Relaxed structures: Ge3Si2

One point defect at a time was put into Ge3Si2: Ge-on-Si antisite (site 1 of 2); Si vacancy (site 2 of 2); Si interstitial. The perfect cell has 30 atoms. Its lattice was held, and the atoms relaxed.

A neutral Ge-on-Si antisite (site 1 of 2) in Ge3Si2 (I-4m2), 30-atom cell, relaxed in r2SCAN:
30
Lattice="-3.9409 -3.9409 0 3.9409 -7.8817 0 -1.9704 -1.9704 13.9148" pbc="T T T"
Ge -0.005 -7.877 0.008
Ge -3.941 -3.941 0.015
Ge 0.005 -3.946 0.008
Ge -1.97 -7.882 1.449
Ge 1.967 -7.885 1.444
Ge -1.967 -3.938 1.444
Si -1.972 -5.909 2.817
Si 1.972 -5.913 2.817
Si -1.97 -1.97 2.817
Ge 0.002 -9.854 4.195
Ge 0 -5.911 4.195
Ge -0.002 -1.969 4.195
Si 0.002 -7.883 5.573
Si -3.941 -3.941 5.573
Si -0.002 -3.939 5.573
Ge -1.97 -7.882 6.947
Ge 1.973 -7.879 6.952
Ge -1.973 -3.944 6.952
Si -1.975 -9.847 8.331
Si -1.966 -5.916 8.331
Si -1.97 -1.97 8.324
Ge 0 -9.822 9.696
Ge -3.941 -5.941 9.696
Ge 0 -5.911 9.719
Si -3.936 -7.887 11.101
Si -0.005 -7.877 11.101
Ge -3.941 -3.941 11.102
Ge -2.001 -11.823 12.5
Ge -1.97 -7.882 12.475
Ge -1.94 -3.941 12.5

A neutral Ge-on-Si antisite (site 1 of 2) in Ge3Si2 (I-4m2), 30-atom cell, relaxed in PBEsol:
30
Lattice="-3.9381 -3.9381 0 3.9381 -7.8762 0 -1.969 -1.969 13.8945" pbc="T T T"
Ge -0.006 -7.87 0.008
Ge -3.938 -3.938 0.016
Ge 0.006 -3.944 0.008
Ge 1.965 -7.879 1.445
Ge -1.965 -3.935 1.445
Ge -1.969 -7.876 1.45
Si -1.971 -5.905 2.815
Si 1.971 -5.909 2.815
Si -1.969 -1.969 2.815
Ge 0.002 -9.847 4.191
Ge 0 -5.907 4.191
Ge -0.002 -1.967 4.191
Si 0.002 -7.878 5.565
Si -3.938 -3.938 5.566
Si -0.002 -3.936 5.565
Ge -1.969 -7.876 6.936
Ge 1.972 -7.872 6.942
Ge -1.972 -3.942 6.942
Si -1.974 -9.84 8.317
Si -1.964 -5.913 8.317
Si -1.969 -1.969 8.31
Ge 0 -9.814 9.679
Ge -3.938 -5.938 9.679
Ge 0 -5.907 9.704
Si -3.933 -7.881 11.083
Si -0.005 -7.871 11.083
Ge -3.938 -3.938 11.084
Ge -2.001 -11.815 12.481
Ge -1.969 -7.876 12.455
Ge -1.937 -3.938 12.481

A neutral Si vacancy (site 2 of 2) in Ge3Si2 (I-4m2), 30-atom cell, relaxed in r2SCAN:
29
Lattice="-3.9409 -3.9409 0 3.9409 -7.8817 0 -1.9704 -1.9704 13.9148" pbc="T T T"
Ge -1.972 -7.881 1.441
Ge 1.972 -7.883 1.441
Ge -1.97 -3.941 1.44
Si -1.97 -5.912 2.831
Si 1.97 -5.911 2.838
Si -1.971 -1.97 2.831
Ge 0.008 -9.838 4.232
Ge -0.008 -5.926 4.232
Ge 0 -1.97 4.225
Si -0.024 -11.804 5.617
Si 0.024 -3.959 5.617
Si 0 -7.882 5.685
Ge -1.97 -3.941 6.943
Ge -1.99 -7.953 7.066
Ge 1.99 -7.811 7.066
Si 1.957 -9.841 8.342
Si -1.957 -5.923 8.342
Ge -0.077 -9.872 9.605
Ge 0.077 -5.892 9.605
Ge -3.941 -5.911 9.737
Si 0 -7.882 10.99
Si -0.018 -11.796 11.06
Si -3.923 -7.908 11.06
Ge -1.986 -11.831 12.438
Ge -1.955 -7.873 12.438
Ge -1.97 -3.941 12.446
Ge -1.97 -9.852 13.892
Ge 1.97 -9.851 13.898
Ge -1.97 -5.912 13.898

A neutral Si vacancy (site 2 of 2) in Ge3Si2 (I-4m2), 30-atom cell, relaxed in PBEsol:
29
Lattice="-3.9381 -3.9381 0 3.9381 -7.8762 0 -1.969 -1.969 13.8945" pbc="T T T"
Ge -1.973 -7.873 1.441
Ge 1.973 -7.88 1.441
Ge -1.969 -3.938 1.44
Si -1.971 -5.905 2.838
Si 1.969 -5.907 2.845
Si -1.967 -1.971 2.838
Ge 0.012 -9.821 4.245
Ge -0.012 -5.932 4.245
Ge 0 -1.969 4.24
Si -0.039 -11.789 5.626
Si 0.039 -3.963 5.626
Si 0 -7.876 5.722
Ge -1.969 -3.938 6.928
Ge -1.995 -8.009 7.124
Ge 1.995 -7.744 7.124
Si 1.954 -9.833 8.33
Si -1.954 -5.92 8.33
Ge -0.142 -9.871 9.52
Ge 0.142 -5.882 9.52
Ge -3.938 -5.907 9.727
Si 0 -7.876 10.927
Si -0.025 -11.772 11.026
Si -3.913 -7.919 11.026
Ge -1.996 -11.827 12.4
Ge -1.942 -7.863 12.4
Ge -1.969 -3.938 12.406
Ge -1.969 -9.845 13.862
Ge -1.971 -5.905 13.87
Ge -1.968 -1.971 13.87

A neutral Si interstitial in Ge3Si2 (I-4m2), 30-atom cell, relaxed in r2SCAN:
31
Lattice="-3.9409 -3.9409 0 3.9409 -7.8817 0 -1.9704 -1.9704 13.9148" pbc="T T T"
Ge 0 -7.818 0.003
Ge 3.892 -7.79 0
Ge 0.049 -3.906 0
Ge -1.927 -7.818 1.48
Ge 1.927 -7.818 1.48
Ge -1.97 -3.877 1.459
Si 1.971 -9.79 2.816
Si -1.971 -5.846 2.816
Si 1.97 -5.848 2.821
Ge 0.001 -9.797 4.179
Ge -0.001 -5.839 4.179
Ge 0 -1.907 4.175
Si 0.003 -11.764 5.542
Si 0 -7.818 5.536
Si -0.003 -3.872 5.543
Ge -1.974 -7.824 6.897
Ge 1.974 -7.813 6.897
Ge -1.97 -3.877 6.905
Si -1.971 -9.789 8.263
Si 1.951 -9.785 8.258
Si -1.951 -5.852 8.258
Ge -0.004 -9.746 9.627
Ge 0.004 -5.89 9.628
Ge -3.941 -5.848 9.591
Si -0.032 -11.714 11.016
Si -3.909 -7.863 11.016
Si 0 -7.818 11.024
Si -3.941 -5.847 12.312
Ge -2.019 -11.705 12.415
Ge -1.922 -7.873 12.415
Ge -1.97 -3.877 12.4

A neutral Si interstitial in Ge3Si2 (I-4m2), 30-atom cell, relaxed in PBEsol:
31
Lattice="-3.9381 -3.9381 0 3.9381 -7.8762 0 -1.969 -1.969 13.8945" pbc="T T T"
Ge 3.867 -7.789 0.011
Ge 0.071 -3.898 0.011
Ge -1.969 -3.875 1.445
Ge -1.908 -7.814 1.49
Ge 1.909 -7.811 1.489
Si 1.968 -9.788 2.811
Si -1.968 -5.837 2.811
Si 1.969 -5.844 2.828
Ge 0.003 -9.793 4.176
Ge -0.003 -5.832 4.176
Ge 0 -1.906 4.165
Si 0.003 -11.759 5.534
Si 0 -7.813 5.526
Si -0.004 -3.867 5.534
Ge -1.972 -7.818 6.884
Ge 1.972 -7.808 6.884
Ge -1.969 -3.875 6.895
Si -1.969 -9.782 8.245
Si 1.951 -9.778 8.244
Si -1.951 -5.848 8.244
Ge -0.005 -9.738 9.607
Ge 0.005 -5.888 9.607
Ge -3.938 -5.844 9.582
Si -0.027 -11.704 10.987
Si -3.911 -7.86 10.987
Si 0 -7.813 11.004
Si -3.938 -5.844 12.335
Ge -2.01 -11.708 12.39
Ge -1.928 -7.855 12.39
Ge -1.969 -3.875 12.38
Ge -1.969 -9.782 13.883
